Relaxed structures from a DFT study of β-Ga2O3 (C2/m) with Hf on 8.33% of the Ga sites (3.2×10²¹ cm⁻³); periodic array of neutral dopants, site beside 6 O, at the undoped r2SCAN lattice

They can include metastable forms, forms that only their symmetry keeps from distorting, and reference structures, such as a clean host or a free molecule. Many lattices were held, and may come from another functional.

A doped cell (11 Ga, 1 Hf and 18 O atoms), relaxed in r2SCAN on the undoped crystal's lattice:
30
Lattice="-1.3886 0 5.6408 6.1282 4.5596 0.0024 -6.1282 4.5596 -0.0024" pbc="T T T"
O 1.982 3.04 0.345
O -4.077 4.568 0.321
O 2.051 6.071 0.324
Ga -2.213 1.573 1.036
Ga -2.213 4.507 1.036
Hf -2.219 7.599 1.159
O -0.324 1.492 1.389
O -0.324 4.587 1.389
O -0.215 7.599 1.376
Ga 0.634 3.04 1.666
Ga -5.349 4.591 1.667
Ga 0.779 6.048 1.67
O -2.613 3.04 2.208
O 3.513 4.644 2.28
O -2.615 5.995 2.278
O 1.207 3.04 3.428
O -4.919 4.558 3.439
O 1.209 6.081 3.441
Ga -2.1 3.04 3.969
Ga 4.056 4.59 4.049
Ga -2.072 6.049 4.046
O -1.086 7.599 4.204
O -1.078 1.539 4.269
O -1.078 4.54 4.269
Ga 0.814 1.514 4.558
Ga 0.814 4.565 4.558
Ga 0.828 7.599 4.575
O -3.413 3.04 5.293
O 2.701 4.565 5.31
O -3.427 6.074 5.307
